Computed properties of YBi2 (Cmce)

This crystal was modelled from LaBi2 (Cmce; itself made from LaSb2 by substitution) by replacing La by Y.

How was it computed?
VASP relaxed the cell in PBE, with PBE PAW potentials (Y_sv, Bi_d), a 500 eV cutoff, Gaussian smearing of 0.1 eV. A copy was also relaxed with the machine-learned potential PET-MAD-S 1.6 and LAK (VASP).

Computing times, on virtual CPUs of a shared server
Method | k-points | One run
PBE (VASP) | 6×6×2 | 2 min on 12 CPUs
LAK (VASP) | 6×6×2 | 3.7 min on 16 CPUs
PET-MAD-S 1.6 | n/a | under 1 s on 1 CPU
One run is the wall time to compute the 12-atom cell from scratch, at fixed geometry with those k-points, plus any analysis of its bands, orbitals and charges, which differs between methods.

The density of states is a broadened average over interpolated bands, and can be 20% or more from the value at the Fermi level itself.

What does the calculation predict?
Property | PBE | PET-MAD-S 1.6 | LAK
Formation energy (eV/atom) | −0.560 | −0.675 | −0.454
Volume per atom (Å³) | 30.76 | 30.47 | 32.55
Bulk modulus (GPa) | n/a | 55 | n/a
Density of states within 0.4 eV of E_F (states/eV per atom) | 0.42 | n/a | 0.36
Highest phonon at Γ (cm⁻¹) | n/a | 135 | n/a

It has no band gap in PBE, and the states at the Fermi level are mainly Bi p and Y d.

What is known of its stability?
At 0 K, local-orbital PBEsol in the program SIESTA finds no imaginary vibration at the zone centre.

Where are the atoms?
The crystal is orthorhombic (Cmce). Its primitive cell in extended XYZ format, in Å:
12
Lattice="3.2088 -3.1619 0 3.2088 3.1619 0 0 0 18.1885" pbc="T T T"
Y 3.209 -0.963 16.251
Y 3.209 0.963 1.938
Y 3.209 -2.199 7.156
Y 3.209 2.199 11.032
Bi 3.209 -0.932 10.336
Bi 3.209 0.932 7.852
Bi 3.209 -2.23 1.242
Bi 3.209 2.23 16.947
Bi 4.813 0.77 13.641
Bi 4.813 -0.77 4.547
Bi 1.604 -0.77 4.547
Bi 1.604 0.77 13.641